Relaxed structures: Ta2N

A uniaxial stress strained Ta2N along [0001]. Positive strain is tensile. The atoms and the rest of the lattice relaxed, so that the only stress is the imposed one.

Ta2N (P-3m1), relaxed in PBEsol (VASP):
{"group": "P-3m1", "cell": {"a": 3.082, "c": 4.821}, "sites": [["N", "1a", 0, 0, 0], ["Ta", "2d", "1/3", "2/3", 0.254]]}

Ta2N (P-3m1), -1.2% uniaxial strain along [0001], relaxed in PBEsol (VASP):
{"group": "P-3m1", "cell": {"a": 3.096, "c": 4.763}, "sites": [["N", "1a", 0, 0, 0], ["Ta", "2d", "1/3", "2/3", 0.2529]]}

Ta2N (P-3m1), -2.4% uniaxial strain along [0001], relaxed in PBEsol (VASP):
{"group": "P-3m1", "cell": {"a": 3.11, "c": 4.705}, "sites": [["N", "1a", 0, 0, 0], ["Ta", "2d", "1/3", "2/3", 0.2521]]}

Ta2N (P-3m1), -3.6% uniaxial strain along [0001], relaxed in PBEsol (VASP):
{"group": "P-3m1", "cell": {"a": 3.124, "c": 4.647}, "sites": [["N", "1a", 0, 0, 0], ["Ta", "2d", "1/3", "2/3", 0.2515]]}

Ta2N (P-3m1), -3.6% uniaxial strain along [0001], other dimensions held, relaxed in PBEsol (VASP):
{"group": "P-3m1", "cell": {"a": 3.082, "c": 4.647}, "sites": [["N", "1a", 0, 0, 0], ["Ta", "2d", "1/3", "2/3", 0.2534]]}
